Relaxed structures: Nb3W4

Films of Nb3W4 were cut with (0001) or (10-11) faces. Each has the bulk's composition, and bare surfaces. Indices refer to the conventional cell of the ordered crystal (R-3m). On the cubic axes of the simpler crystal in which Nb and W aren't told apart, (0001) is of the type {111} and (10-11) is of the type {433}. The in-plane lattice was held at the bulk's, and all atoms relaxed.

Nb3W4 (R-3m), relaxed in r2SCAN (VASP):
{"group": "R-3m", "cell": {"a": 4.546, "c": 19.531}, "sites": [["Nb", "3a", 0, 0, 0], ["Nb", "6c", 0, 0, 0.1435], ["W", "6c", 0, 0, 0.2861], ["W", "6c", 0, 0, 0.4273]]}

Nb3W4 (R-3m), relaxed in PBEsol (VASP):
{"group": "R-3m", "cell": {"a": 4.517, "c": 19.383}, "sites": [["Nb", "3a", 0, 0, 0], ["Nb", "6c", 0, 0, 0.1434], ["W", "6c", 0, 0, 0.2861], ["W", "6c", 0, 0, 0.4275]]}

The (0001) surface of Nb3W4 (R-3m), 12.9 Å film, relaxed in r2SCAN (VASP):
14
Lattice="4.5457 0 0 -2.2729 3.9367 0 0 0 25.0125" pbc="T T F"
Nb 2.273 1.312 6.642
W 0 2.624 7.538
W 0 0 8.25
Nb 2.273 1.312 9.258
W 0 2.624 10.171
W 0 0 11.098
Nb 2.273 1.312 12.041
Nb 0 2.624 12.972
W 0 0 13.915
W 2.273 1.312 14.842
Nb 0 2.624 15.754
W 0 0 16.762
W 2.273 1.312 17.475
Nb 0 2.624 18.371

The (0001) surface of Nb3W4 (R-3m), 12.9 Å film, relaxed in PBEsol (VASP):
14
Lattice="4.5175 0 0 -2.2587 3.9123 0 0 0 25.0125" pbc="T T F"
Nb 2.259 1.304 6.684
W 0 2.608 7.565
W 0 0 8.281
Nb 2.259 1.304 9.286
W 0 2.608 10.188
W 0 0 11.108
Nb 2.259 1.304 12.042
Nb 0 2.608 12.97
W 0 0 13.904
W 2.259 1.304 14.824
Nb 0 2.608 15.727
W 0 0 16.732
W 2.259 1.304 17.448
Nb 0 2.608 18.329

The (10-11) surface of Nb3W4 (R-3m), 7.7 Å film, relaxed in r2SCAN (VASP):
14
Lattice="4.5457 0 0 -2.2729 6.6413 0 0 0 20.1103" pbc="T T F"
W 0 2.202 6.783
W 2.273 6.239 7.255
Nb 2.273 3.467 7.527
Nb 2.273 0.795 8.084
Nb 0 4.643 8.531
W 0 1.957 9.272
W 2.273 5.863 9.786
W 2.273 3.119 10.325
W 2.273 0.383 10.839
Nb 0 4.339 11.579
Nb 0 1.546 12.026
Nb 2.273 5.515 12.584
W 2.273 2.743 12.855
W 2.273 0.139 13.327

The (10-11) surface of Nb3W4 (R-3m), 7.7 Å film, relaxed in PBEsol (VASP):
14
Lattice="4.5175 0 0 -2.2587 6.5912 0 0 0 20.1103" pbc="T T F"
W 0 2.194 6.795
W 2.259 6.2 7.265
Nb 2.259 3.442 7.551
Nb 2.259 0.785 8.094
Nb 0 4.611 8.552
W 0 1.941 9.281
W 2.259 5.817 9.791
W 2.259 3.097 10.319
W 2.259 0.382 10.829
Nb 0 4.303 11.558
Nb 0 1.538 12.016
Nb 2.259 5.472 12.559
W 2.259 2.714 12.846
W 2.259 0.129 13.316
